Relaxed structures: TiCo3

In TiCo3, one Co atom in 24 was replaced by Pd or Au. All runs used one cell of 32 atoms, in which the atoms and the lattice relaxed.

Pd substituting for Co in TiCo3 (Pm-3m), 1 in 24, spin-polarized, relaxed in PBEsol:
{"group": "P4/mmm", "cell": {"a": 7.136, "c": 7.124}, "sites": [["Co", "1b", 0, 0, 0.5], ["Co", "1c", 0.5, 0.5, 0], ["Co", "1d", 0.5, 0.5, 0.5], ["Co", "2e", 0, 0.5, 0.5], ["Co", "2f", 0, 0.5, 0], ["Co", "8s", 0, 0.256, 0.2544], ["Co", "8t", 0.251, 0.5, 0.2514], ["Pd", "1a", 0, 0, 0], ["Ti", "4j", 0.2563, 0.2563, 0], ["Ti", "4k", 0.2506, 0.2506, 0.5]]}

Pd substituting for Co in TiCo3 (Pm-3m), 1 in 24, spin-polarized, relaxed in r2SCAN (doubtful):
{"group": "P4/mmm", "cell": {"a": 7.162, "c": 7.291}, "sites": [["Co", "1b", 0, 0, 0.5], ["Co", "1c", 0.5, 0.5, 0], ["Co", "1d", 0.5, 0.5, 0.5], ["Co", "2e", 0, 0.5, 0.5], ["Co", "2f", 0, 0.5, 0], ["Co", "8s", 0, 0.2557, 0.2547], ["Co", "8t", 0.252, 0.5, 0.2532], ["Pd", "1a", 0, 0, 0], ["Ti", "4j", 0.2577, 0.2577, 0], ["Ti", "4k", 0.2509, 0.2509, 0.5]]}

Au substituting for Co in TiCo3 (Pm-3m), 1 in 24, spin-polarized, relaxed in PBEsol:
{"group": "P4/mmm", "cell": {"a": 7.162, "c": 7.109}, "sites": [["Au", "1a", 0, 0, 0], ["Co", "1b", 0, 0, 0.5], ["Co", "1c", 0.5, 0.5, 0], ["Co", "1d", 0.5, 0.5, 0.5], ["Co", "2e", 0, 0.5, 0.5], ["Co", "2f", 0, 0.5, 0], ["Co", "8s", 0, 0.258, 0.2547], ["Co", "8t", 0.2512, 0.5, 0.2526], ["Ti", "4j", 0.2606, 0.2606, 0], ["Ti", "4k", 0.25, 0.25, 0.5]]}

Au substituting for Co in TiCo3 (Pm-3m), 1 in 24, spin-polarized, relaxed in r2SCAN (doubtful):
{"group": "P4/mmm", "cell": {"a": 7.209, "c": 7.224}, "sites": [["Au", "1a", 0, 0, 0], ["Co", "1b", 0, 0, 0.5], ["Co", "1c", 0.5, 0.5, 0], ["Co", "1d", 0.5, 0.5, 0.5], ["Co", "2e", 0, 0.5, 0.5], ["Co", "2f", 0, 0.5, 0], ["Co", "8s", 0, 0.2583, 0.2544], ["Co", "8t", 0.2529, 0.5, 0.2545], ["Ti", "4j", 0.2613, 0.2613, 0], ["Ti", "4k", 0.249, 0.249, 0.5]]}
